Crystal record: Ga4Te3S (Cmmm)

Ga4Te3S was derived from In4Te3S (Cmmm; itself made from InTe by substitution) by replacing In by Ga.

Method
VASP relaxed the cell in PBE, with PBE PAW potentials (S, Ga_d, Te), a 450 eV cutoff, Gaussian smearing of 0.1 eV. That geometry also served for the hybrid HSE06@PBE (GPAW). A copy was also relaxed with the machine-learned potential PET-OMAD-S.

Computing times, on virtual CPUs of a shared server
Method | k-points | One run
PBE (VASP) | 5×5×3 | not given
r2SCAN (VASP) | 5×5×3 | not given
HSE06@PBE (GPAW) | 3×3×2 | 1.8 min on 4 CPUs
PET-OMAD-S | n/a | under 1 s on 1 CPU
One run is the wall time to compute the 16-atom cell from scratch, at fixed geometry with those k-points, plus any analysis of its bands, orbitals and charges, which differs between methods.

A machine-learned potential finds that this structure, once disturbed, distorts and gains at least 15 meV per atom. The HSE06@PBE k-mesh misses a band edge, which was reached by a step of 0.36 eV along the PBE bands. Spin-orbit coupling is left out of the properties listed below, though the crystal holds Te. The formation energy's elemental references include the S8 molecule.

Structure
The crystal is orthorhombic (Cmmm). Its primitive cell in fractional coordinates:
a, b, c = 6.625, 6.625, 11.503 Å; α, β, γ = 90°, 90°, 120.14°
S 0.6541 0.3459 0.5
S 0.3459 0.6541 0.5
Ga 0 0.5 0.7428
Ga 0.5 0 0.7428
Ga 0.2709 0.2709 0.5
Ga 0.7291 0.7291 0.5
Ga 0.5 0 0.2572
Ga 0 0.5 0.2572
Ga 0.7501 0.7501 0
Ga 0.2499 0.2499 0
Te 0 0 0.326
Te 0 0 0.674
Te 0.5 0.5 0.8177
Te 0.1827 0.8173 0
Te 0.8173 0.1827 0
Te 0.5 0.5 0.1823

Properties
Property | PBE | HSE06@PBE | PET-OMAD-S
Band gap (eV) | 0.06 | 0.55 | n/a
Formation energy (eV/atom) | −0.275 | n/a | −0.259
Volume per atom (Å³) | 27.29 | n/a | 24.98

The PBE gap is so narrow that the bands may be crossed or inverted.

Stability
At 0 K, PET-OMAD-S finds it unstable, with imaginary vibration at the zone centre (down to 47i cm⁻¹).